Relaxed structures: CsCNS

The amount of Sb in CsCNS was varied, by putting it in place of one S atom in cells of 32 and 16 atoms. In each cell the atoms and the lattice relaxed.

CsCNS (Pnma), relaxed in PBE:
{"group": "Pnma", "cell": {"a": 8.221, "b": 6.597, "c": 8.511}, "sites": [["C", "4c", 0.1889, 0.25, 0.553], ["Cs", "4c", 0.187, 0.25, 0.0986], ["N", "4c", 0.2004, 0.75, 0.963], ["S", "4c", 0.038, 0.25, 0.6793]]}

CsCNS (Pnma), relaxed in r2SCAN+D3(BJ)-ATM:
{"group": "Pnma", "cell": {"a": 7.975, "b": 6.244, "c": 8.375}, "sites": [["C", "4c", 0.1709, 0.25, 0.5603], ["Cs", "4c", 0.1758, 0.25, 0.1087], ["N", "4c", 0.2153, 0.75, 0.9704], ["S", "4c", 0.0173, 0.25, 0.6888]]}

Sb substituting for S in CsCNS (Pnma), 12.5% Sb, spin-polarized, relaxed in r2SCAN:
32
Lattice="-8.1031 6.3712 -0.0045 8.1031 6.3712 0.0045 -0.0034 -6.3712 -8.5305" pbc="T T T"
N -1.697 -4.758 -8.301
N -1.697 1.572 -8.301
C -5.508 -1.593 -8.046
C 2.677 -1.593 -8.015
Cs 1.482 1.541 -7.637
Cs -6.621 1.645 -7.641
S -4.299 -1.593 -6.951
S 3.909 -1.593 -6.945
S -0.169 -1.593 -5.929
Sb -0.14 4.778 -5.913
Cs -2.613 1.566 -5.199
Cs 5.49 1.62 -5.194
C -1.393 -1.593 -4.851
N -5.748 1.571 -4.513
N 2.355 1.614 -4.509
C -1.701 4.778 -4.542
N 5.807 4.778 -4.087
C 1.448 1.618 -3.755
N -2.613 4.778 -3.805
C 1.448 7.939 -3.755
Cs -5.668 4.778 -3.348
Cs 2.741 4.778 -3.241
S 0.217 1.613 -2.68
S 0.217 7.943 -2.68
S 4.274 7.905 -1.596
S -3.829 8.023 -1.6
Cs 6.652 4.778 -1.05
Cs -1.436 4.778 -0.861
C 5.503 7.947 -0.52
C -2.6 7.981 -0.525
N 1.693 11.15 -0.267
N 1.766 4.778 -0.232

Sb substituting for S in CsCNS (Pnma), 12.5% Sb, spin-polarized, relaxed in PBE:
32
Lattice="-8.2485 6.6452 -0.0542 8.2485 6.6452 0.0542 -0.0558 -6.6452 -8.6436" pbc="T T T"
N -1.722 -4.906 -8.353
N -1.722 1.583 -8.353
C -5.833 -1.661 -8.295
C 2.574 -1.661 -8.122
Cs 1.492 1.63 -7.766
Cs -6.757 1.693 -7.82
S -4.643 -1.661 -7.167
S 3.827 -1.661 -7.063
Sb -0.227 4.984 -6.009
S -0.324 -1.661 -5.929
Cs -2.584 1.656 -5.193
Cs 5.664 1.666 -5.139
C -1.58 -1.661 -4.875
N -5.758 1.665 -4.671
N 2.491 1.658 -4.617
C -1.777 4.984 -4.595
N 5.75 4.984 -4.066
C 1.582 1.677 -3.85
C 1.582 8.29 -3.85
N -2.666 4.984 -3.814
Cs -5.802 4.984 -3.531
Cs 2.668 4.984 -3.295
S 0.342 1.698 -2.773
S 0.342 8.269 -2.773
S -3.794 8.427 -1.567
S 4.455 8.186 -1.512
Cs 6.659 4.984 -1
Cs -1.538 4.984 -0.771
C -2.566 8.318 -0.482
C 5.683 8.295 -0.427
N 1.581 11.629 -0.386
N 1.709 4.984 -0.233

Sb substituting for S in CsCNS (Pnma), 12.5% Sb, spin-polarized, relaxed in r2SCAN+D3(BJ)-ATM:
32
Lattice="-8.0212 6.3083 0.0006 8.0212 6.3083 -0.0006 0.002 -6.3083 -8.4897" pbc="T T T"
N -1.691 -4.713 -8.258
N -1.691 1.559 -8.258
C -5.42 -1.577 -7.998
C 2.682 -1.577 -7.983
Cs 1.469 1.523 -7.596
Cs -6.552 1.631 -7.596
S -4.215 -1.577 -6.9
S 3.902 -1.577 -6.901
S -0.13 -1.577 -5.915
Sb -0.118 4.731 -5.895
Cs -2.593 1.55 -5.179
Cs 5.428 1.604 -5.18
C -1.346 -1.577 -4.831
N -5.707 1.559 -4.491
N 2.314 1.595 -4.492
C -1.664 4.731 -4.513
N 5.775 4.731 -4.069
N -2.574 4.731 -3.773
C 1.409 1.601 -3.736
C 1.409 7.861 -3.736
Cs -5.606 4.731 -3.315
Cs 2.723 4.731 -3.23
S 0.186 1.599 -2.654
S 0.186 7.863 -2.654
S 4.201 7.837 -1.606
S -3.82 7.934 -1.606
Cs 6.588 4.731 -1.051
Cs -1.406 4.731 -0.862
C -2.597 7.898 -0.524
C 5.424 7.872 -0.525
N 1.693 11.039 -0.265
N 1.771 4.731 -0.246

Sb substituting for S in CsCNS (Pnma), 25% Sb, spin-polarized, relaxed in r2SCAN:
16
Lattice="0 -6.4119 0 -8.1385 0 0.0052 0.0086 0 -8.6968" pbc="T T T"
N -1.672 -4.809 -8.497
C -5.485 -1.603 -8.189
Cs -6.59 -4.809 -7.814
S -4.267 -1.603 -7.105
Sb -0.107 -1.603 -6.079
Cs -2.61 -4.809 -5.313
C -1.661 -1.603 -4.703
N -5.74 -4.809 -4.591
N -2.569 -1.603 -3.959
C -6.641 -4.809 -3.83
Cs -5.562 -1.603 -3.256
S -7.863 -4.809 -2.743
S -3.811 -4.809 -1.639
Cs -1.467 -1.603 -1.018
C -2.585 -4.809 -0.558
N -6.409 -1.603 -0.238

Sb substituting for S in CsCNS (Pnma), 25% Sb, spin-polarized, relaxed in PBE:
16
Lattice="0 -6.691 0 -8.2572 0 -0.0957 -0.0992 0 -8.8567" pbc="T T T"
N -1.75 -5.018 -8.563
C -5.866 -1.673 -8.507
Cs -6.779 -5.018 -8.033
S -4.665 -1.673 -7.392
Sb -0.231 -1.673 -6.193
Cs -2.549 -5.018 -5.323
N -5.714 -5.018 -4.813
C -1.795 -1.673 -4.797
C -6.618 -5.018 -4.041
N -2.687 -1.673 -4.019
Cs -5.747 -1.673 -3.465
S -7.851 -5.018 -2.954
S -3.753 -5.018 -1.606
Cs -1.639 -1.673 -0.987
C -2.54 -5.018 -0.497
N -6.667 -1.673 -0.429

Sb substituting for S in CsCNS (Pnma), 25% Sb, spin-polarized, relaxed in r2SCAN+D3(BJ)-ATM:
16
Lattice="0 -6.3497 0 -8.0378 0 0.0173 0.0215 0 -8.66" pbc="T T T"
N -1.653 -4.762 -8.451
C -5.369 -1.587 -8.141
Cs -6.488 -4.762 -7.773
S -4.162 -1.587 -7.046
Sb -0.079 -1.587 -6.07
Cs -2.578 -4.762 -5.295
C -1.613 -1.587 -4.676
N -5.69 -4.762 -4.569
N -2.518 -1.587 -3.929
C -6.586 -4.762 -3.803
Cs -5.493 -1.587 -3.233
S -7.799 -4.762 -2.707
S -3.789 -4.762 -1.648
Cs -1.441 -1.587 -1.014
C -2.573 -4.762 -0.555
N -6.301 -1.587 -0.232
